Relaxed structures: Hf2ZrN

Films of Hf2ZrN were cut with (100) or (110) faces. Each has the bulk's composition, and bare surfaces. Indices refer to the conventional cell of the ordered crystal (Pnna). The in-plane lattice was held at the bulk's, and all atoms relaxed.

Hf2ZrN (Pnna), relaxed in PBEsol:
{"group": "Pnna", "cell": {"a": 5.568, "b": 5.118, "c": 9.689}, "sites": [["Hf", "8e", 0.0769, 0.2465, 0.9209], ["N", "4c", 0.25, 0, 0.0797], ["Zr", "4d", 0.0956, 0.25, 0.25]]}

The (100) surface of Hf2ZrN (Pnna), 11.1 Å film, relaxed in r2SCAN:
32
Lattice="5.1551 0 0 0 9.8061 0 0 0 23.28" pbc="T T F"
Hf 1.351 0.738 6.718
Hf 1.227 4.165 6.718
Zr 1.289 7.355 6.684
N 2.488 5.629 7.379
N 0.089 9.08 7.379
Zr 3.866 7.355 8.117
Hf 3.962 0.744 8.427
Hf 3.771 4.159 8.427
Zr 1.289 2.452 9.295
Hf 1.194 5.702 9.314
Hf 1.383 9.007 9.314
N 0.021 0.741 10.225
N 2.556 4.162 10.225
Zr 3.866 2.452 11.048
Hf 3.829 5.708 11.207
Hf 3.904 9.001 11.207
Hf 1.251 0.805 12.073
Hf 1.326 4.098 12.073
Zr 1.289 7.355 12.232
N 2.599 5.644 13.055
N 5.134 9.065 13.055
Hf 3.772 0.799 13.966
Hf 3.961 4.104 13.966
Zr 3.866 7.355 13.985
Hf 1.384 5.647 14.853
Hf 1.193 9.062 14.853
Zr 1.289 2.452 15.163
N 5.066 0.726 15.901
N 2.667 4.177 15.901
Zr 3.866 2.452 16.596
Hf 3.929 5.641 16.562
Hf 3.804 9.068 16.562

The (100) surface of Hf2ZrN (Pnna), 11.1 Å film, relaxed in PBEsol:
32
Lattice="5.1181 0 0 0 9.6894 0 0 0 23.28" pbc="T T F"
Zr 1.28 7.267 6.728
Hf 1.328 0.743 6.769
Hf 1.231 4.102 6.769
N 2.493 5.588 7.425
N 0.066 8.947 7.425
Zr 3.839 7.267 8.169
Hf 3.922 0.729 8.44
Hf 3.755 4.116 8.44
Zr 1.28 2.422 9.312
Hf 1.2 5.636 9.341
Hf 1.359 8.898 9.341
N 0.021 0.747 10.24
N 2.538 4.097 10.24
Zr 3.839 2.422 11.052
Hf 3.801 5.643 11.205
Hf 3.876 8.891 11.205
Hf 1.242 0.798 12.075
Hf 1.317 4.047 12.075
Zr 1.28 7.267 12.228
N 2.58 5.592 13.04
N 5.097 8.942 13.04
Hf 3.759 0.791 13.939
Hf 3.918 4.053 13.939
Zr 3.839 7.267 13.968
Hf 1.363 5.574 14.84
Hf 1.196 8.96 14.84
Zr 1.28 2.422 15.111
N 5.052 0.743 15.855
N 2.625 4.102 15.855
Hf 3.887 5.587 16.511
Hf 3.79 8.947 16.511
Zr 3.839 2.422 16.552

The (110) surface of Hf2ZrN (Pnna), 9.4 Å film, relaxed in r2SCAN:
40
Lattice="7.6194 0 0 0 9.8061 0 0 0 21.2567" pbc="T T F"
Zr 4.994 2.382 6.648
Hf 4.823 5.728 6.668
Hf 4.929 9.102 6.721
N 6.562 0.742 6.774
N 2.797 5.63 7.019
Hf 0.687 5.626 7.111
Zr 0.366 2.427 7.236
Hf 0.457 9.053 7.239
Hf 2.925 0.799 8.436
Zr 2.914 7.388 8.397
Hf 2.942 4.065 8.495
N 0.701 4.142 8.698
N 4.512 9.038 8.775
Hf 6.102 4.137 8.988
Hf 6.08 0.822 9.072
Zr 6.058 7.368 9.064
Zr 0.928 2.444 10.243
Hf 0.837 5.666 10.339
Hf 0.868 9.058 10.347
N 2.457 0.782 10.628
N 6.267 5.668 10.628
Hf 4.077 5.666 10.917
Hf 4.046 9.058 10.91
Zr 3.985 2.444 11.013
Hf 6.453 0.822 12.185
Zr 6.475 7.368 12.193
Hf 6.431 4.137 12.269
N 0.402 9.038 12.482
N 4.213 4.142 12.559
Hf 1.989 0.799 12.821
Hf 1.972 4.065 12.761
Zr 2 7.388 12.86
Zr 4.548 2.427 14.021
Hf 4.457 9.053 14.017
Hf 4.227 5.626 14.146
N 2.117 5.63 14.238
N 5.971 0.742 14.483
Hf 7.605 9.102 14.536
Zr 7.539 2.382 14.609
Hf 0.091 5.728 14.588

The (110) surface of Hf2ZrN (Pnna), 9.4 Å film, relaxed in PBEsol:
40
Lattice="7.5627 0 0 0 9.6894 0 0 0 21.2567" pbc="T T F"
Zr 4.963 2.35 6.677
Hf 4.813 5.657 6.71
Hf 4.886 8.991 6.737
N 6.51 0.744 6.8
N 2.787 5.581 7.038
Hf 0.673 5.555 7.153
Zr 0.369 2.407 7.256
Hf 0.442 8.941 7.263
Hf 2.897 0.789 8.447
Zr 2.89 7.302 8.418
Hf 2.918 4.006 8.499
N 0.696 4.079 8.726
N 4.477 8.924 8.793
Hf 6.061 4.085 9.01
Hf 6.032 0.813 9.081
Zr 6.017 7.281 9.073
Zr 0.924 2.417 10.251
Hf 0.834 5.599 10.339
Hf 0.864 8.946 10.346
N 2.439 0.778 10.628
N 6.22 5.615 10.628
Hf 4.043 5.599 10.918
Hf 4.014 8.946 10.911
Zr 3.953 2.417 11.006
Hf 6.408 0.813 12.176
Hf 6.379 4.085 12.246
Zr 6.424 7.281 12.184
N 4.181 4.079 12.531
N 0.4 8.924 12.464
Hf 1.98 0.789 12.81
Hf 1.959 4.006 12.758
Zr 1.988 7.302 12.839
Zr 4.508 2.407 14.001
Hf 4.435 8.941 13.994
Hf 4.204 5.555 14.104
N 2.091 5.581 14.218
N 5.93 0.744 14.457
Hf 0.065 5.657 14.547
Hf 7.554 8.991 14.52
Zr 7.477 2.35 14.58
